MgCd2HgSe4 (Cm)

The starting structure is that of CdSe (F-43m), with 1/4 of the Cd replaced by Mg and 1/4 of the Cd replaced by Hg in one ordered arrangement.

The geometry is from PBEsol (VASP, 450 eV cutoff) under symmetry constraints. Single-point runs followed with the hybrid HSE06@PBE (GPAW). Values from the machine-learned potential PET-MAD-S 1.6 follow a separate relaxation.

Computing times, on virtual CPUs of a shared server
Method | k-points | One run
PBEsol (VASP) | 6×6×4 | not given
HSE06@PBE (GPAW) | 3×3×2 | 2.8 min on 2 CPUs
PET-MAD-S 1.6 | n/a | under 1 s on 1 CPU
One run is the wall time to compute the 8-atom cell from scratch, at fixed geometry with those k-points, plus any analysis of its bands, orbitals and charges, which differs between methods.

Spin-orbit coupling is left out of the properties listed below, though the crystal holds Hg.

The crystal is monoclinic (Cm). Its primitive cell in fractional coordinates:
a, b, c = 7.435, 7.435, 7.396 Å; α, β, γ = 99.76°, 99.76°, 33.65°
Mg 0.2501 0.2501 0.7531
Se 0.0668 0.0668 0.6883
Se 0.5605 0.5605 0.1854
Se 0.81 0.81 0.9281
Se 0.3129 0.3129 0.4463
Cd 0.9983 0.9983 0.9966
Cd 0.5009 0.5009 0.5024
Hg 0.7504 0.7504 0.2499

Mg has 4 Se at 2.57 to 2.58 Å; Cd has 4 Se at 2.63 to 2.64 Å; Hg has 4 Se at 2.66 Å.

Property | PBEsol | HSE06@PBE | PET-MAD-S 1.6
Band gap (eV) | 0.52 | 1.44 | n/a
Formation energy (eV/atom) | −0.627 | n/a | −0.809
Volume per atom (Å³) | 27.88 | n/a | 28.39
Bulk modulus (GPa) | 51 | n/a | 47
Harmonic-mean electron mass (m_e) | 0.062 | n/a | n/a
Harmonic-mean hole mass (m_e) | 0.17 | n/a | n/a
Shear modulus (GPa) | 15 | n/a | 16
Highest TO phonon at Γ (cm⁻¹) | 280 | n/a | 285

In PBEsol the gap is direct; the valence edge is mainly Se p; the conduction edge is mainly Se s, Cd s and Hg s.

At 0 K, PBEsol finds no imaginary vibration at the zone centre.